Relaxed structures: Mg2LaTaO6

A uniaxial stress strained Mg2LaTaO6 along [11-20]. Positive strain is tensile. The atoms and the rest of the lattice relaxed, so that the only stress is the imposed one.

Mg2LaTaO6 (R-3), relaxed in N12 (VASP):
{"group": "R-3", "cell": {"a": 5.525, "c": 14.225}, "sites": [["La", "3a", 0, 0, 0], ["Mg", "6c", 0, 0, 0.2959], ["O", "18f", 0.0263, 0.7302, 0.4143], ["Ta", "3b", 0, 0, 0.5]]}

Mg2LaTaO6 (R-3), relaxed in r2SCAN+rVV10 (VASP):
{"group": "R-3", "cell": {"a": 5.561, "c": 14.285}, "sites": [["La", "3a", 0, 0, 0], ["Mg", "6c", 0, 0, 0.2967], ["O", "18f", 0.0271, 0.7306, 0.4142], ["Ta", "3b", 0, 0, 0.5]]}

Mg2LaTaO6 (R-3), +1% uniaxial strain along [11-20], relaxed in HSE06 (VASP):
{"group": "P-1", "cell": {"a": 5.566, "b": 5.566, "c": 5.739, "alpha": 61.21, "beta": 61.12, "gamma": 60.66}, "sites": [["La", "1a", 0, 0, 0], ["Mg", "2i", 0.2963, 0.2972, 0.1108], ["O", "2i", 0.1192, 0.4389, 0.7572], ["O", "2i", 0.3174, 0.8786, 0.2438], ["O", "2i", 0.4387, 0.6839, 0.7576], ["Ta", "1h", 0.5, 0.5, 0.5]]}

Mg2LaTaO6 (R-3), +1% uniaxial strain along [11-20], relaxed in PBEsol (VASP):
{"group": "P-1", "cell": {"a": 5.567, "b": 5.567, "c": 5.729, "alpha": 61.16, "beta": 61.07, "gamma": 60.66}, "sites": [["La", "1a", 0, 0, 0], ["Mg", "2i", 0.2962, 0.2971, 0.111], ["O", "2i", 0.1187, 0.4371, 0.7581], ["O", "2i", 0.3161, 0.879, 0.2429], ["O", "2i", 0.4366, 0.6854, 0.7586], ["Ta", "1h", 0.5, 0.5, 0.5]]}

Mg2LaTaO6 (R-3), +1% uniaxial strain along [11-20], relaxed in r2SCAN (VASP):
{"group": "P-1", "cell": {"a": 5.572, "b": 5.573, "c": 5.746, "alpha": 61.21, "beta": 61.11, "gamma": 60.66}, "sites": [["La", "1a", 0, 0, 0], ["Mg", "2i", 0.2964, 0.2974, 0.1103], ["O", "2i", 0.1177, 0.4404, 0.7577], ["O", "2i", 0.3181, 0.88, 0.2433], ["O", "2i", 0.44, 0.6833, 0.7582], ["Ta", "1h", 0.5, 0.5, 0.5]]}

Mg2LaTaO6 (R-3), +1% uniaxial strain along [11-20], relaxed in N12 (VASP):
{"group": "P-1", "cell": {"a": 5.525, "b": 5.525, "c": 5.703, "alpha": 61.23, "beta": 61.14, "gamma": 60.66}, "sites": [["La", "1a", 0, 0, 0], ["Mg", "2i", 0.2955, 0.2965, 0.1131], ["O", "2i", 0.1177, 0.4399, 0.7575], ["O", "2i", 0.3172, 0.8801, 0.2436], ["O", "2i", 0.4396, 0.684, 0.758], ["Ta", "1h", 0.5, 0.5, 0.5]]}

Mg2LaTaO6 (R-3), +2% uniaxial strain along [11-20], relaxed in HSE06 (VASP):
{"group": "P-1", "cell": {"a": 5.567, "b": 5.568, "c": 5.727, "alpha": 61.34, "beta": 61.18, "gamma": 61.3}, "sites": [["La", "1a", 0, 0, 0], ["Mg", "2i", 0.2959, 0.2977, 0.1116], ["O", "2i", 0.1189, 0.4381, 0.7576], ["O", "2i", 0.3186, 0.8769, 0.2445], ["O", "2i", 0.4378, 0.6839, 0.7584], ["Ta", "1h", 0.5, 0.5, 0.5]]}

Mg2LaTaO6 (R-3), +2% uniaxial strain along [11-20], relaxed in PBEsol (VASP):
{"group": "P-1", "cell": {"a": 5.568, "b": 5.568, "c": 5.717, "alpha": 61.31, "beta": 61.13, "gamma": 61.31}, "sites": [["La", "1a", 0, 0, 0], ["Mg", "2i", 0.2957, 0.2975, 0.1119], ["O", "2i", 0.1183, 0.4364, 0.7585], ["O", "2i", 0.3174, 0.8772, 0.2435], ["O", "2i", 0.4357, 0.6854, 0.7594], ["Ta", "1h", 0.5, 0.5, 0.5]]}

Mg2LaTaO6 (R-3), +2% uniaxial strain along [11-20], relaxed in r2SCAN (VASP):
{"group": "P-1", "cell": {"a": 5.573, "b": 5.574, "c": 5.735, "alpha": 61.34, "beta": 61.17, "gamma": 61.31}, "sites": [["La", "1a", 0, 0, 0], ["Mg", "2i", 0.2959, 0.2979, 0.1112], ["O", "2i", 0.1174, 0.4396, 0.7581], ["O", "2i", 0.3193, 0.8783, 0.244], ["O", "2i", 0.4391, 0.6832, 0.759], ["Ta", "1h", 0.5, 0.5, 0.5]]}

Mg2LaTaO6 (R-3), +2% uniaxial strain along [11-20], relaxed in N12 (VASP):
{"group": "P-1", "cell": {"a": 5.526, "b": 5.527, "c": 5.693, "alpha": 61.36, "beta": 61.2, "gamma": 61.32}, "sites": [["La", "1a", 0, 0, 0], ["Mg", "2i", 0.2951, 0.2971, 0.1138], ["O", "2i", 0.1173, 0.439, 0.7579], ["O", "2i", 0.3184, 0.8785, 0.2444], ["O", "2i", 0.4388, 0.6838, 0.7588], ["Ta", "1h", 0.5, 0.5, 0.5]]}

Mg2LaTaO6 (R-3), +3% uniaxial strain along [11-20], relaxed in HSE06 (VASP):
{"group": "P-1", "cell": {"a": 5.569, "b": 5.571, "c": 5.716, "alpha": 61.47, "beta": 61.25, "gamma": 61.94}, "sites": [["La", "1a", 0, 0, 0], ["Mg", "2i", 0.2956, 0.2983, 0.1123], ["O", "2i", 0.1188, 0.4371, 0.7581], ["O", "2i", 0.3198, 0.8752, 0.2452], ["O", "2i", 0.4371, 0.6837, 0.7591], ["Ta", "1h", 0.5, 0.5, 0.5]]}

Mg2LaTaO6 (R-3), +3% uniaxial strain along [11-20], relaxed in PBEsol (VASP):
{"group": "P-1", "cell": {"a": 5.569, "b": 5.571, "c": 5.705, "alpha": 61.44, "beta": 61.19, "gamma": 61.95}, "sites": [["La", "1a", 0, 0, 0], ["Mg", "2i", 0.2952, 0.298, 0.1128], ["O", "2i", 0.1181, 0.4355, 0.759], ["O", "2i", 0.3186, 0.8755, 0.2442], ["O", "2i", 0.4349, 0.6853, 0.7602], ["Ta", "1h", 0.5, 0.5, 0.5]]}

Mg2LaTaO6 (R-3), +3% uniaxial strain along [11-20], relaxed in r2SCAN (VASP):
{"group": "P-1", "cell": {"a": 5.575, "b": 5.577, "c": 5.724, "alpha": 61.47, "beta": 61.22, "gamma": 61.95}, "sites": [["La", "1a", 0, 0, 0], ["Mg", "2i", 0.2955, 0.2984, 0.1121], ["O", "2i", 0.1171, 0.4387, 0.7586], ["O", "2i", 0.3204, 0.8767, 0.2448], ["O", "2i", 0.4384, 0.6831, 0.7598], ["Ta", "1h", 0.5, 0.5, 0.5]]}

Mg2LaTaO6 (R-3), +3% uniaxial strain along [11-20], relaxed in N12 (VASP):
{"group": "P-1", "cell": {"a": 5.527, "b": 5.529, "c": 5.682, "alpha": 61.48, "beta": 61.26, "gamma": 61.96}, "sites": [["La", "1a", 0, 0, 0], ["Mg", "2i", 0.2948, 0.2978, 0.1143], ["O", "2i", 0.117, 0.438, 0.7585], ["O", "2i", 0.3195, 0.8769, 0.2452], ["O", "2i", 0.4382, 0.6834, 0.7596], ["Ta", "1h", 0.5, 0.5, 0.5]]}

Mg2LaTaO6 (R-3), +3% uniaxial strain along [11-20], relaxed in r2SCAN+rVV10 (VASP):
{"group": "P-1", "cell": {"a": 5.563, "b": 5.565, "c": 5.707, "alpha": 61.47, "beta": 61.19, "gamma": 61.96}, "sites": [["La", "1a", 0, 0, 0], ["Mg", "2i", 0.2951, 0.298, 0.113], ["O", "2i", 0.1164, 0.4392, 0.7583], ["O", "2i", 0.3202, 0.8772, 0.2448], ["O", "2i", 0.4384, 0.6835, 0.7599], ["Ta", "1h", 0.5, 0.5, 0.5]]}

Mg2LaTaO6 (R-3), +3% uniaxial strain along [11-20], other dimensions held, relaxed in HSE06 (VASP):
{"group": "P-1", "cell": {"a": 5.608, "b": 5.608, "c": 5.751, "alpha": 61.3, "beta": 61.3, "gamma": 61.48}, "sites": [["La", "1a", 0, 0, 0], ["Mg", "2i", 0.2959, 0.2983, 0.1114], ["O", "2i", 0.1211, 0.4364, 0.758], ["O", "2i", 0.3194, 0.8752, 0.2445], ["O", "2i", 0.437, 0.6829, 0.7587], ["Ta", "1h", 0.5, 0.5, 0.5]]}

Mg2LaTaO6 (R-3), +3% uniaxial strain along [11-20], other dimensions held, relaxed in PBEsol (VASP):
{"group": "P-1", "cell": {"a": 5.609, "b": 5.609, "c": 5.742, "alpha": 61.24, "beta": 61.24, "gamma": 61.48}, "sites": [["La", "1a", 0, 0, 0], ["Mg", "2i", 0.2956, 0.2981, 0.1118], ["O", "2i", 0.1205, 0.4347, 0.7589], ["O", "2i", 0.3182, 0.8755, 0.2433], ["O", "2i", 0.4347, 0.6845, 0.7598], ["Ta", "1h", 0.5, 0.5, 0.5]]}

Mg2LaTaO6 (R-3), +3% uniaxial strain along [11-20], other dimensions held, relaxed in r2SCAN (VASP):
{"group": "P-1", "cell": {"a": 5.615, "b": 5.615, "c": 5.758, "alpha": 61.3, "beta": 61.3, "gamma": 61.48}, "sites": [["La", "1a", 0, 0, 0], ["Mg", "2i", 0.2957, 0.2984, 0.1113], ["O", "2i", 0.1195, 0.4379, 0.7585], ["O", "2i", 0.32, 0.8768, 0.2439], ["O", "2i", 0.4383, 0.6823, 0.7593], ["Ta", "1h", 0.5, 0.5, 0.5]]}

Mg2LaTaO6 (R-3), +3% uniaxial strain along [11-20], other dimensions held, relaxed in N12 (VASP):
{"group": "P-1", "cell": {"a": 5.567, "b": 5.567, "c": 5.715, "alpha": 61.33, "beta": 61.33, "gamma": 61.48}, "sites": [["La", "1a", 0, 0, 0], ["Mg", "2i", 0.2951, 0.2976, 0.1135], ["O", "2i", 0.1195, 0.4373, 0.7584], ["O", "2i", 0.3191, 0.8769, 0.2443], ["O", "2i", 0.438, 0.6828, 0.7591], ["Ta", "1h", 0.5, 0.5, 0.5]]}
